Relaxed structures: PbSnO2

In PbSnO2, every Pb atom was replaced by Ca, Ge, Sr or Ba. Each began in the structure of PbSnO2, and the atoms and the lattice relaxed within its symmetry.

PbSnO2 (P4mm), relaxed in rVV10:
{"group": "P4mm", "cell": {"a": 3.966, "c": 4.977}, "sites": [["O", "2c", 0, 0.5, 0.013], ["Pb", "1b", 0.5, 0.5, 0.7484], ["Sn", "1a", 0, 0, 0.2256]]}

CaSnO2 (P4mm), unstable to distortion according to a learned potential, relaxed in rVV10:
{"group": "P4mm", "cell": {"a": 4.022, "c": 4.449}, "sites": [["Ca", "1b", 0.5, 0.5, 0.7675], ["O", "2c", 0, 0.5, 0.006], ["Sn", "1a", 0, 0, 0.2205]]}

SrSnO2 (P4mm), relaxed in rVV10:
{"group": "P4mm", "cell": {"a": 4.207, "c": 4.013}, "sites": [["O", "2c", 0, 0.5, 0.0335], ["Sn", "1a", 0, 0, 0.2285], ["Sr", "1b", 0.5, 0.5, 0.7045]]}

BaSnO2 (P4mm), relaxed in rVV10 (doubtful):
{"group": "P4mm", "cell": {"a": 4.336, "c": 4.052}, "sites": [["Ba", "1b", 0.5, 0.5, 0.672], ["O", "2c", 0, 0.5, 0.055], ["Sn", "1a", 0, 0, 0.218]]}

BaSnO2 (P4mm), held on the lattice of PbSnO2, relaxed in rVV10:
{"group": "P4mm", "cell": {"a": 3.966, "c": 4.978}, "sites": [["Ba", "1b", 0.5, 0.5, 0.7132], ["O", "2c", 0, 0.5, 0.0342], ["Sn", "1a", 0, 0, 0.2184]]}
